VW3O8 (Pmmm)

This crystal was modelled from VO2 (P42/mnm) by replacing 75% of the V by W in an ordered pattern, then rearranging the W and V atoms into a pattern of space group Pmmm.

r2SCAN: meta-GGA DFT (VASP), gave the structure

Computing times, on virtual CPUs of a shared Intel Xeon server
Method | k-points | One run
r2SCAN (VASP) | 5×4×4 | not given
r2SCAN (GPAW) | 5×4×4 | 45 min on 8 CPUs
mBEEF (VASP) | 5×4×4 | not given
One run is the wall time to compute the 24-atom cell from scratch, at fixed geometry with those k-points, plus any analysis of its bands, orbitals and charges, which differs between methods.

The density of states is a broadened average over interpolated bands, and can be 20% or more from the value at the Fermi level itself. In r2SCAN another ordering, of space group Immm, lies 57 meV/atom lower.

Orthorhombic, Pmmm (No. 47), with a = 5.495 Å, b = 6.856 Å, c = 6.914 Å
O 4z (0.246, 0.216, 1/2), 4y (0.257, 0.291, 0), 2t (1/2, 1/2, 0.296), 2q (0, 0, 0.209), 2r (0, 1/2, 0.274), 2s (1/2, 0, 0.224)
W 2i (0.272, 0, 0), 2l (0.229, 1/2, 1/2), 1c (0, 0, 1/2), 1d (1/2, 0, 1/2)
V 1f (1/2, 1/2, 0), 1e (0, 1/2, 0)

Formation energy (eV/atom): r2SCAN gives −2.177
Volume per atom (Å³): r2SCAN gives 10.85
Density of states within 0.4 eV of E_F (states/eV per atom): r2SCAN gives 0.41

It has no band gap in r2SCAN, and the states at the Fermi level are mainly W d and V d. The machine-learned potential PET-OMat-S has no result, as it relaxes the crystal to another structure. PBEsol+DMFT in the program w2dynamics has no result, as its moments came out too far above those with which the cell was relaxed.